Relaxed structures: Zn2SiO4

In Zn2SiO4, one Zn atom in 8 was replaced by Mg, Pt or Pb. All runs used one cell of 28 atoms, in which the atoms and the lattice relaxed.

Mg substituting for Zn in Zn2SiO4 (I-42d), 1 in 8, relaxed in HSE06 (VASP):
28
Lattice="-0.0039 0 6.4878 -7.0539 0 0.0042 0 -7.0192 0" pbc="T T T"
O -1.353 -3.61 0.709
O -5.709 -3.418 0.695
Zn -2.425 -5.266 0.811
Zn -4.639 -1.759 0.812
O -1.35 -6.918 0.92
O -5.701 -0.094 0.911
Si -7.05 -3.507 1.626
O -3.637 -4.854 2.319
O -3.431 -2.157 2.325
Zn -5.292 -5.926 2.436
Zn -1.765 -1.101 2.434
O -0.099 -2.157 2.543
O -6.946 -4.854 2.553
Si -3.534 -3.507 3.246
O -2.179 -6.918 3.948
O -4.883 -0.094 3.961
Zn -1.105 -5.266 4.057
Zn -5.945 -1.759 4.06
O -2.177 -3.61 4.159
O -4.874 -3.418 4.177
Si -3.524 -7.016 4.876
O -6.95 -5.667 5.571
O -0.108 -1.35 5.563
Mg -5.294 -4.613 5.68
Zn -1.767 -2.413 5.678
O -3.638 -5.667 5.789
O -3.426 -1.35 5.792
Si -0.009 -7.016 6.48

Mg substituting for Zn in Zn2SiO4 (I-42d), 1 in 8, relaxed in PBEsol (VASP):
28
Lattice="-0.0096 0 6.4557 -7.0481 0 0.0105 0 -7.0018 0" pbc="T T T"
O -1.37 -3.599 0.71
O -5.691 -3.407 0.703
Zn -2.416 -5.255 0.812
Zn -4.64 -1.751 0.809
O -1.367 -6.906 0.922
O -5.679 -0.087 0.908
Si -7.046 -3.496 1.631
O -3.636 -4.86 2.304
O -3.43 -2.131 2.309
Zn -5.29 -5.908 2.429
Zn -1.766 -1.104 2.423
O -0.101 -2.131 2.538
O -6.944 -4.86 2.553
Si -3.534 -3.496 3.227
O -2.164 -6.906 3.925
O -4.9 -0.087 3.949
Zn -1.115 -5.255 4.035
Zn -5.94 -1.751 4.048
O -2.161 -3.599 4.137
O -4.889 -3.407 4.155
Si -3.521 0.001 4.855
O -6.962 -5.639 5.548
O -0.112 -1.369 5.535
Mg -5.294 -4.605 5.657
Zn -1.77 -2.409 5.651
O -3.627 -5.639 5.765
O -3.429 -1.369 5.767
Si -0.02 0.001 6.448

Mg substituting for Zn in Zn2SiO4 (I-42d), 1 in 8, relaxed in r2SCAN (VASP):
28
Lattice="-0.0051 0 6.4691 -7.0363 0 0.0055 0 -6.987 0" pbc="T T T"
O -1.359 -3.589 0.71
O -5.686 -3.406 0.7
Zn -2.416 -5.243 0.81
Zn -4.627 -1.748 0.811
O -1.357 -6.893 0.916
O -5.679 -0.088 0.909
Si -7.033 -3.491 1.625
O -3.623 -4.844 2.314
O -3.426 -2.136 2.318
Zn -5.279 -5.894 2.43
Zn -1.761 -1.1 2.427
O -6.936 -4.844 2.547
O -0.096 -2.136 2.537
Si -3.525 -3.491 3.236
O -2.165 -6.893 3.938
Zn -1.106 -5.243 4.045
Zn -5.931 -1.748 4.049
O -4.879 -0.088 3.951
O -2.163 -3.589 4.145
O -4.872 -3.406 4.16
Si -3.515 -6.985 4.862
O -0.103 -1.356 5.549
O -6.94 -5.632 5.556
Mg -5.282 -4.589 5.665
Zn -1.763 -2.4 5.662
O -3.624 -5.632 5.773
O -3.424 -1.356 5.775
Si -0.012 -6.985 6.462

Pt substituting for Zn in Zn2SiO4 (I-42d), 1 in 8, spin-polarized, relaxed in HSE06 (VASP):
28
Lattice="-0.0408 0 6.4845 -7.2397 0 0.0421 0 -6.929 0" pbc="T T T"
Si -0.098 -0.002 0.026
O -5.91 -3.331 0.735
O -1.402 -3.493 0.807
Zn -4.775 -1.729 0.762
Zn -2.419 -5.196 0.897
O -5.88 -0.015 0.858
O -1.391 -6.892 1.009
Si -7.231 -3.438 1.689
O -3.748 -4.803 2.331
O -3.596 -2.098 2.302
Zn -1.825 -1.228 2.442
Zn -5.445 -5.809 2.463
O -7.142 -4.803 2.595
O -0.054 -2.098 2.583
Si -3.659 -3.438 3.238
O -2.259 -6.892 3.876
Zn -1.232 -5.196 3.988
O -2.249 -3.493 4.077
O -5.01 -0.015 4.069
O -4.98 -3.331 4.191
Zn -6.116 -1.729 4.165
Si -3.552 -0.002 4.858
O -0.247 -5.541 5.644
O -0.18 -1.327 5.56
O -3.444 -5.541 5.725
Pt -5.465 -4.891 5.706
Zn -1.846 -2.418 5.684
O -3.512 -1.327 5.809

Pt substituting for Zn in Zn2SiO4 (I-42d), 1 in 8, spin-polarized, relaxed in PBEsol (VASP):
28
Lattice="-0.0406 0 6.4316 -7.2433 0 0.0415 0 -6.8848 0" pbc="T T T"
Si -0.106 -6.876 0.029
O -5.897 -3.328 0.702
Zn -4.784 -1.731 0.743
O -1.431 -3.449 0.813
Zn -2.423 -5.157 0.9
O -5.874 -0.024 0.859
O -1.419 -6.85 1.003
Si -7.23 -3.416 1.662
O -3.747 -4.795 2.318
O -3.619 -2.058 2.291
Zn -5.448 -5.762 2.443
Zn -1.826 -1.248 2.422
O -7.149 -4.795 2.568
O -0.033 -2.058 2.553
Si -3.666 -3.416 3.224
O -2.233 -6.85 3.841
Zn -1.229 -5.157 3.944
O -2.221 -3.449 4.032
O -5.021 -0.024 4.027
Zn -6.111 -1.731 4.142
O -4.999 -3.328 4.184
Si -3.546 -6.876 4.815
O -0.182 -1.324 5.502
O -0.269 -5.454 5.619
Zn -1.846 -2.391 5.638
O -3.424 -5.454 5.657
Pt -5.468 -4.95 5.659
O -3.51 -1.324 5.774

Pt substituting for Zn in Zn2SiO4 (I-42d), 1 in 8, spin-polarized, relaxed in r2SCAN (VASP):
28
Lattice="-0.0502 0 6.4525 -7.2257 0 0.0525 0 -6.9084 0" pbc="T T T"
Si -0.108 -0.001 0.028
O -5.897 -3.315 0.74
O -1.414 -3.475 0.818
Zn -4.769 -1.724 0.75
Zn -2.414 -5.181 0.906
O -5.867 -0.02 0.862
O -1.4 -6.873 1.013
Si -7.217 -3.424 1.697
O -3.748 -4.797 2.322
O -3.6 -2.078 2.289
Zn -1.825 -1.233 2.433
Zn -5.438 -5.801 2.459
O -7.128 -4.797 2.596
O -0.05 -2.078 2.577
Si -3.659 -3.424 3.221
O -2.25 -6.873 3.853
Zn -1.236 -5.181 3.959
O -2.237 -3.475 4.047
O -5.009 -0.02 4.056
O -4.979 -3.315 4.178
Zn -6.107 -1.724 4.168
Si -3.542 -0.001 4.838
O -0.196 -1.329 5.529
O -0.278 -5.508 5.626
O -3.423 -5.508 5.692
Pt -5.463 -4.901 5.685
Zn -1.85 -2.425 5.659
O -3.505 -1.329 5.789

Pb substituting for Zn in Zn2SiO4 (I-42d), 1 in 8, relaxed in HSE06 (VASP):
28
Lattice="-0.1098 0 6.5614 -7.1923 0 0.1198 0 -7.1828 0" pbc="T T T"
Si -0.075 -0.075 0.015
O -1.319 -3.728 0.778
Zn -2.341 -5.428 0.914
Zn -4.719 -1.682 0.87
O -1.333 -7.138 1.043
O -5.837 -0.034 0.978
O -5.866 -3.273 1.086
Si -0.037 -3.534 1.803
O -3.412 -2.232 2.222
O -3.751 -4.942 2.314
Zn -1.839 -1.145 2.49
Zn -5.435 -6.014 2.55
O -7.12 -4.942 2.787
O -0.266 -2.232 2.759
Si -3.641 -3.534 3.178
O -2.345 -7.138 3.938
O -5.004 -3.273 4.015
Zn -1.338 -5.428 4.067
O -5.034 -0.034 4.123
O -2.359 -3.728 4.203
Zn -6.152 -1.682 4.23
Si -3.604 -0.075 4.966
O -0.27 -5.957 5.612
O -0.218 -1.452 5.683
Pb -5.49 -4.699 5.831
Zn -1.894 -2.57 5.771
O -3.519 -5.957 5.93
O -3.57 -1.452 5.859

Pb substituting for Zn in Zn2SiO4 (I-42d), 1 in 8, relaxed in PBEsol (VASP):
28
Lattice="-0.1116 0 6.517 -7.1746 0 0.1213 0 -7.1728 0" pbc="T T T"
Si -0.08 -0.073 0.014
O -1.329 -3.725 0.773
Zn -2.333 -5.418 0.927
Zn -4.708 -1.673 0.851
O -5.806 -0.032 0.971
O -1.343 -7.121 1.05
O -5.83 -3.264 1.076
Si -0.031 -3.528 1.795
O -3.408 -2.215 2.197
O -3.751 -4.952 2.295
Zn -5.423 -6.013 2.535
Zn -1.836 -1.151 2.474
O -7.095 -4.952 2.775
O -0.263 -2.215 2.752
Si -3.64 -3.528 3.154
O -2.328 -7.121 3.898
Zn -1.338 -5.418 4.022
O -5.015 -3.264 3.993
O -5.04 -0.032 4.099
O -2.342 -3.725 4.176
Zn -6.137 -1.673 4.219
Si -3.591 -0.073 4.934
O -0.28 -5.935 5.564
O -0.226 -1.469 5.645
Zn -1.891 -2.576 5.733
Pb -5.479 -4.699 5.793
O -3.557 -1.469 5.82
O -3.502 -5.935 5.901

Pb substituting for Zn in Zn2SiO4 (I-42d), 1 in 8, relaxed in r2SCAN (VASP):
28
Lattice="-0.1138 0 6.532 -7.1725 0 0.124 0 -7.1641 0" pbc="T T T"
Si -0.076 -0.075 0.015
O -1.319 -3.723 0.775
Zn -2.333 -5.418 0.925
Zn -4.698 -1.667 0.862
O -1.333 -7.119 1.047
O -5.812 -0.033 0.975
O -5.841 -3.249 1.095
Si -0.035 -3.524 1.8
O -3.399 -2.225 2.202
O -3.747 -4.938 2.302
Zn -5.422 -6.006 2.543
Zn -1.836 -1.146 2.481
O -7.097 -4.938 2.783
O -0.273 -2.225 2.759
Si -3.637 -3.524 3.161
O -2.339 -7.119 3.914
Zn -1.339 -5.418 4.036
O -5.003 -3.249 3.99
O -5.032 -0.033 4.11
O -2.353 -3.723 4.186
Zn -6.146 -1.667 4.223
Si -3.595 -0.075 4.946
O -0.28 -5.94 5.58
Zn -1.893 -2.571 5.747
O -0.226 -1.458 5.66
Pb -5.479 -4.674 5.809
O -3.56 -1.458 5.834
O -3.505 -5.94 5.914
